Monoclinic Ag2InSn from first principles

Ag2InSn was derived from AuIn (Cm; itself made from In by substitution) by relaxing it anew from the CuPt type structure, then replacing Au by Ag, then rearranging the In and Ag atoms into a pattern of space group C2/m, then making a 2 + 2 superlattice of In and Sn (010) planes ({11-20} on the underlying hexagonal axes).

How was it computed?
The geometry is from PBEsol (420 eV cutoff) under symmetry constraints. Values from the machine-learned potential PET-OMat-S follow a separate relaxation.

Computing times, on virtual CPUs of a shared Intel Xeon (Granite Rapids) server
Method | k-points | One run
PBEsol | 9×8×6 | 2.6 min on 2 CPUs
PET-OMat-S | n/a | under 1 s on 1 CPU
One run is the wall time to compute the 8-atom cell from scratch, at fixed geometry with those k-points, plus any analysis of its bands, orbitals and charges, which differs between methods.

A machine-learned potential finds that this structure, once disturbed, distorts and gains at least 11 meV per atom. The density of states is a broadened average over interpolated bands, and can be 20% or more from the value at the Fermi level itself. The k-mesh alone can make changes of about 3% in the density of states, so its trend here is hardly resolved.

Where are the atoms?
Monoclinic, P2/c (No. 13), with a = 4.855 Å, b = 6.590 Å, c = 5.591 Å, β = 112.7°
Sn 2e (0, 0.373, 1/4)
In 2e (0, 0.125, 3/4)
Ag 2f (1/2, 0.631, 1/4), 2f (1/2, 0.117, 1/4)

What does the calculation predict?
Formation energy (eV/atom): PBEsol gives 0.013, PET-OMat-S gives 0.016
Volume per atom (Å³): PBEsol gives 20.62, PET-OMat-S gives 22.11
Density of states within 0.4 eV of E_F (states/eV per atom): PBEsol gives 0.34

It has no band gap in PBEsol, and the states at the Fermi level are mainly Sn p and In p.

What is known of its stability?
At 0 K, PET-OMat-S finds it unstable, with imaginary vibration at the zone centre (down to 38i cm⁻¹).